Crystal record: Mn3NiSi2 (Pmc21)

The starting structure is that of Fe3NiP2 (Pmc21), with Fe replaced by Mn, and P replaced by Si.

Method
VASP relaxed the atoms and the lattice in PBE, with PBE PAW potentials (Si, Mn_pv, Ni_pv), a 520 eV cutoff, Gaussian smearing of 0.1 eV and 7×4×5 k-points along the computed cell's own vectors. The spins are collinear and spin–orbit coupling is left out, so no moment has an orbital part. An atom's moment is the part within a sphere round it, so the atoms' moments needn't add up to the cell's. In a test, such moments on V to Ni lay typically 0.2 to 0.4 μB from measured ordered moments. In a test, a search of spin orders like the one below ended with antiparallel spins for three in four known antiferromagnets, and with parallel ones for seven in eight ferromagnets.

Computing times, on virtual CPUs of a shared server
Method | k-points | Work | Runs | Total CPU time
PBE (VASP) | 7×4×5 | 1 cell of 12 atoms, relaxed | 7 | 3.9 h
A total includes any relaxation, mostly from another method's geometry, and further runs for band edges, spin states, other properties or references, whose cells and meshes can differ.

The atoms moved far, or the cell changed much in shape, as it relaxed. So its bonds may not be those of the starting structure. The PBE formation energy is against the pure elements, each relaxed by the same method, and has no fitted corrections. In a test on known compounds, such values lay typically 0.05 eV per atom from measured enthalpies, and over 0.18 in one case of ten. It doesn't show whether the crystal is stable against other compounds.

Results
Net spin moment of the 12-atom cell: PBE gives 11.69 μB
Formation energy: PBE gives −0.323 eV/atom
Volume: PBE gives 11.54 Å³ per atom

In PBE the state given has parallel spins, and no gap or one of under 0.1 eV. Its spins started with sizes of 4 μB on Mn and 1.5 μB on Ni. The crystal was first relaxed from a start with parallel spins, and two other patterns of signs were then tried at that geometry. The first state is the one given. The nearest other had antiparallel spins that cancel, and lay 6 meV per atom of Mn above it. So small a difference leaves the true order open. The relaxation kept the symmetry of the atoms and their starting spins. Any distortions of under 0.02 Å were then averaged out.

Structure
The crystal is orthorhombic, Pmc21 (No. 26), with a = 3.768 Å, b = 7.367 Å, c = 4.991 Å. These and the sites are of the conventional cell, and the computed one has 12 atoms.

Element | Site | Position | Spin moment in PBE (μB)
Si | 2b | 1/2, 0.6427, 0.1820 | −0.09
Si | 2a | 0, 0.1419, 0.3216 | −0.05
Mn | 2a | 0, 0.4786, 0.4288 | 1.73
Mn | 2b | 1/2, 0.3140, 0.1636 | 1.97
Mn | 2a | 0, 0.1838, 0.8464 | 2.05
Ni | 2b | 1/2, 0.0378, 0.5576 | 0.14